Crystal record: ErFe4Sn12 (Im-3)

The starting structure is that of LaRu4Sb12 (Im-3), with La replaced by Er, Ru replaced by Fe, and Sb replaced by Sn.

VASP relaxed the atoms and the lattice in PBE, with PBE PAW potentials (Fe_pv, Sn_d, Er_3), a 520 eV cutoff, Gaussian smearing of 0.1 eV and 4×4×4 k-points along the computed cell's own vectors. The spins are collinear and spin–orbit coupling is left out, so no moment has an orbital part. An atom's moment is the part within a sphere round it, so the atoms' moments needn't add up to the cell's. In a test, such moments on V to Ni lay typically 0.2 to 0.4 μB from measured ordered moments. In a test, a search of spin orders like the one below ended with antiparallel spins for three in four known antiferromagnets, and with parallel ones for seven in eight ferromagnets.

Computing times, on virtual CPUs of a shared Intel Xeon server
Method | k-points | Work | Runs | Total CPU time
PBE (VASP) | 4×4×4 | 1 cell of 17 atoms, relaxed | 5 | 3.4 h
A total includes any relaxation, mostly from another method's geometry, and further runs for band edges, spin states, other properties or references, whose cells and meshes can differ.

A machine-learned potential finds that the relaxed structure, once disturbed, distorts and gains about 46 meV per atom or more. The 4f electrons of Er are frozen in the core, as in Er³⁺, so no computed moment includes theirs. By Hund's rules the free ion has 9 μB, from spin and orbit together, and a crystal's field can lower that. The PBE formation energy is against the pure elements, each relaxed by the same method, and has no fitted corrections. In a test on known compounds, such values lay typically 0.05 eV per atom from measured enthalpies, and over 0.18 in one case of ten.

Net spin moment of the 17-atom cell, without the 4f electrons of Er: PBE gives 5.67 μB
Formation energy: PBE gives 0.078 eV/atom
Volume: PBE gives 23.81 Å³ per atom

In PBE the state given has parallel spins, and no gap or one of under 0.1 eV. Its spins started with sizes of 3 μB on Fe. The crystal was first relaxed from a start with parallel spins, and two other patterns of signs were then tried at that geometry. The first state is the one given. The nearest other had antiparallel spins that don't cancel, with a net moment of 3.06 μB for this cell, and lay 24 meV per atom of Fe above it. An order that wasn't tried may lie lower. The relaxation kept the symmetry of the atoms and their starting spins. Any distortions of under 0.02 Å were then averaged out.

As the formation energy is positive, the crystal is unstable against its elements in this method.

The crystal is cubic (Im-3). Its 17-atom cell in POSCAR format:
ErFe4Sn12
1.0
-4.6599 4.6599 4.6599
4.6599 -4.6599 4.6599
4.6599 4.6599 -4.6599
Fe Sn Er
4 12 1
Direct
0 0 0.5
0.5 0 0
0 0.5 0
0.5 0.5 0.5
0.17 0.843 0.673
0.83 0.157 0.327
0.83 0.503 0.673
0.17 0.497 0.327
0.843 0.673 0.17
0.157 0.327 0.83
0.503 0.673 0.83
0.497 0.327 0.17
0.673 0.17 0.843
0.327 0.83 0.157
0.673 0.83 0.503
0.327 0.17 0.497
0 0 0

Spin moments in μB, without the 4f electrons of Er, in the same order of atoms:
PBE: 1.49 1.49 1.49 1.49 −0.02 −0.02 −0.02 −0.02 −0.02 −0.02 −0.02 −0.02 −0.02 −0.02 −0.02 −0.02 −0.03